Relaxed structures: Sr2IrAuC

In Sr2IrAuC, one C atom in 6 was replaced by B, Si or P. All runs used one cell of 30 atoms, in which the atoms and the lattice relaxed.

Sr2IrAuC (P4/mmm), relaxed in PBEsol:
{"group": "P4/mmm", "cell": {"a": 5.406, "c": 3.822}, "sites": [["Au", "1c", 0.5, 0.5, 0], ["C", "1b", 0, 0, 0.5], ["Ir", "1a", 0, 0, 0], ["Sr", "2e", 0, 0.5, 0.5]]}

Sr2IrAuC (P4/mmm), relaxed in HSE06:
{"group": "P4/mmm", "cell": {"a": 5.51, "c": 3.827}, "sites": [["Au", "1c", 0.5, 0.5, 0], ["C", "1b", 0, 0, 0.5], ["Ir", "1a", 0, 0, 0], ["Sr", "2e", 0, 0.5, 0.5]]}

Sr2IrAuC (P4/mmm), relaxed in HSE03:
{"group": "P4/mmm", "cell": {"a": 5.511, "c": 3.829}, "sites": [["Au", "1c", 0.5, 0.5, 0], ["C", "1b", 0, 0, 0.5], ["Ir", "1a", 0, 0, 0], ["Sr", "2e", 0, 0.5, 0.5]]}

B substituting for C in Sr2IrAuC (P4/mmm), 1 in 6, relaxed in r2SCAN:
{"group": "I4/mmm", "cell": {"a": 7.77, "c": 23.198}, "sites": [["Au", "4d", 0, 0.5, 0.25], ["Au", "8g", 0, 0.5, 0.084], ["B", "2a", 0, 0, 0], ["C", "2b", 0, 0, 0.5], ["C", "4e", 0, 0, 0.1703], ["C", "4e", 0, 0, 0.3345], ["Ir", "4e", 0, 0, 0.0863], ["Ir", "4e", 0, 0, 0.2519], ["Ir", "4e", 0, 0, 0.4176], ["Sr", "8h", 0.2487, 0.2487, 0.5], ["Sr", "16m", 0.2496, 0.2496, 0.1665]]}

B substituting for C in Sr2IrAuC (P4/mmm), 1 in 6, relaxed in PBEsol:
{"group": "I4/mmm", "cell": {"a": 7.652, "c": 23.116}, "sites": [["Au", "4d", 0, 0.5, 0.25], ["Au", "8g", 0, 0.5, 0.0838], ["B", "2a", 0, 0, 0], ["C", "2b", 0, 0, 0.5], ["C", "4e", 0, 0, 0.1702], ["C", "4e", 0, 0, 0.3345], ["Ir", "4e", 0, 0, 0.0864], ["Ir", "4e", 0, 0, 0.2518], ["Ir", "4e", 0, 0, 0.4175], ["Sr", "8h", 0.2487, 0.2487, 0.5], ["Sr", "16m", 0.2497, 0.2497, 0.1665]]}

B substituting for C in Sr2IrAuC (P4/mmm), 1 in 6, relaxed in HSE06:
{"group": "I4/mmm", "cell": {"a": 7.797, "c": 23.155}, "sites": [["Au", "4d", 0, 0.5, 0.25], ["Au", "8g", 0, 0.5, 0.0841], ["B", "2a", 0, 0, 0], ["C", "2b", 0, 0, 0.5], ["C", "4e", 0, 0, 0.1707], ["C", "4e", 0, 0, 0.3345], ["Ir", "4e", 0, 0, 0.0865], ["Ir", "4e", 0, 0, 0.252], ["Ir", "4e", 0, 0, 0.4178], ["Sr", "8h", 0.249, 0.249, 0.5], ["Sr", "16m", 0.2495, 0.2495, 0.1665]]}

B substituting for C in Sr2IrAuC (P4/mmm), 1 in 6, relaxed in HSE03:
{"group": "I4/mmm", "cell": {"a": 7.799, "c": 23.167}, "sites": [["Au", "4d", 0, 0.5, 0.25], ["Au", "8g", 0, 0.5, 0.084], ["B", "2a", 0, 0, 0], ["C", "2b", 0, 0, 0.5], ["C", "4e", 0, 0, 0.1706], ["C", "4e", 0, 0, 0.3345], ["Ir", "4e", 0, 0, 0.0866], ["Ir", "4e", 0, 0, 0.252], ["Ir", "4e", 0, 0, 0.4177], ["Sr", "8h", 0.249, 0.249, 0.5], ["Sr", "16m", 0.2496, 0.2496, 0.1665]]}

Si substituting for C in Sr2IrAuC (P4/mmm), 1 in 6, relaxed in r2SCAN:
{"group": "I4/mmm", "cell": {"a": 7.863, "c": 23.574}, "sites": [["Au", "4d", 0, 0.5, 0.25], ["Au", "8g", 0, 0.5, 0.0845], ["C", "2b", 0, 0, 0.5], ["C", "4e", 0, 0, 0.1757], ["C", "4e", 0, 0, 0.3375], ["Ir", "4e", 0, 0, 0.096], ["Ir", "4e", 0, 0, 0.2563], ["Ir", "4e", 0, 0, 0.4184], ["Si", "2a", 0, 0, 0], ["Sr", "8h", 0.2379, 0.2379, 0.5], ["Sr", "16m", 0.2498, 0.2498, 0.1669]]}

Si substituting for C in Sr2IrAuC (P4/mmm), 1 in 6, relaxed in PBEsol:
{"group": "I4/mmm", "cell": {"a": 7.744, "c": 23.494}, "sites": [["Au", "4d", 0, 0.5, 0.25], ["Au", "8g", 0, 0.5, 0.0843], ["C", "2b", 0, 0, 0.5], ["C", "4e", 0, 0, 0.1757], ["C", "4e", 0, 0, 0.3374], ["Ir", "4e", 0, 0, 0.0959], ["Ir", "4e", 0, 0, 0.2561], ["Ir", "4e", 0, 0, 0.4183], ["Si", "2a", 0, 0, 0], ["Sr", "8h", 0.2379, 0.2379, 0.5], ["Sr", "16m", 0.2499, 0.2499, 0.167]]}

Si substituting for C in Sr2IrAuC (P4/mmm), 1 in 6, relaxed in HSE06:
{"group": "I4/mmm", "cell": {"a": 7.894, "c": 23.532}, "sites": [["Au", "4d", 0, 0.5, 0.25], ["Au", "8g", 0, 0.5, 0.0845], ["C", "2b", 0, 0, 0.5], ["C", "4e", 0, 0, 0.1759], ["C", "4e", 0, 0, 0.3376], ["Ir", "4e", 0, 0, 0.0964], ["Ir", "4e", 0, 0, 0.2565], ["Ir", "4e", 0, 0, 0.4185], ["Si", "2a", 0, 0, 0], ["Sr", "8h", 0.2378, 0.2378, 0.5], ["Sr", "16m", 0.2497, 0.2497, 0.1669]]}

Si substituting for C in Sr2IrAuC (P4/mmm), 1 in 6, relaxed in HSE03:
{"group": "I4/mmm", "cell": {"a": 7.895, "c": 23.547}, "sites": [["Au", "4d", 0, 0.5, 0.25], ["Au", "8g", 0, 0.5, 0.0844], ["C", "2b", 0, 0, 0.5], ["C", "4e", 0, 0, 0.1759], ["C", "4e", 0, 0, 0.3376], ["Ir", "4e", 0, 0, 0.0964], ["Ir", "4e", 0, 0, 0.2565], ["Ir", "4e", 0, 0, 0.4185], ["Si", "2a", 0, 0, 0], ["Sr", "8h", 0.2378, 0.2378, 0.5], ["Sr", "16m", 0.2497, 0.2497, 0.1669]]}

P substituting for C in Sr2IrAuC (P4/mmm), 1 in 6, relaxed in r2SCAN:
{"group": "I4/mmm", "cell": {"a": 7.842, "c": 23.483}, "sites": [["Au", "4d", 0, 0.5, 0.25], ["Au", "8g", 0, 0.5, 0.0842], ["C", "2b", 0, 0, 0.5], ["C", "4e", 0, 0, 0.174], ["C", "4e", 0, 0, 0.3368], ["Ir", "4e", 0, 0, 0.0948], ["Ir", "4e", 0, 0, 0.2551], ["Ir", "4e", 0, 0, 0.4181], ["P", "2a", 0, 0, 0], ["Sr", "8h", 0.2396, 0.2396, 0.5], ["Sr", "16m", 0.2499, 0.2499, 0.3326]]}

P substituting for C in Sr2IrAuC (P4/mmm), 1 in 6, relaxed in PBEsol:
{"group": "I4/mmm", "cell": {"a": 7.727, "c": 23.396}, "sites": [["Au", "4d", 0, 0.5, 0.25], ["Au", "8g", 0, 0.5, 0.0844], ["C", "2b", 0, 0, 0.5], ["C", "4e", 0, 0, 0.1739], ["C", "4e", 0, 0, 0.3367], ["Ir", "4e", 0, 0, 0.0945], ["Ir", "4e", 0, 0, 0.255], ["Ir", "4e", 0, 0, 0.418], ["P", "2a", 0, 0, 0], ["Sr", "8h", 0.2396, 0.2396, 0.5], ["Sr", "16m", 0.2498, 0.2498, 0.3326]]}

P substituting for C in Sr2IrAuC (P4/mmm), 1 in 6, relaxed in HSE06:
{"group": "I4/mmm", "cell": {"a": 7.871, "c": 23.439}, "sites": [["Au", "4d", 0, 0.5, 0.25], ["Au", "8g", 0, 0.5, 0.0843], ["C", "2b", 0, 0, 0.5], ["C", "4e", 0, 0, 0.1741], ["C", "4e", 0, 0, 0.3369], ["Ir", "4e", 0, 0, 0.0951], ["Ir", "4e", 0, 0, 0.2552], ["Ir", "4e", 0, 0, 0.4182], ["P", "2a", 0, 0, 0], ["Sr", "8h", 0.2393, 0.2393, 0.5], ["Sr", "16m", 0.2499, 0.2499, 0.3326]]}

P substituting for C in Sr2IrAuC (P4/mmm), 1 in 6, relaxed in HSE03:
{"group": "I4/mmm", "cell": {"a": 7.873, "c": 23.452}, "sites": [["Au", "4d", 0, 0.5, 0.25], ["Au", "8g", 0, 0.5, 0.0843], ["C", "2b", 0, 0, 0.5], ["C", "4e", 0, 0, 0.1741], ["C", "4e", 0, 0, 0.3369], ["Ir", "4e", 0, 0, 0.0951], ["Ir", "4e", 0, 0, 0.2552], ["Ir", "4e", 0, 0, 0.4181], ["P", "2a", 0, 0, 0], ["Sr", "8h", 0.2394, 0.2394, 0.5], ["Sr", "16m", 0.2499, 0.2499, 0.3326]]}
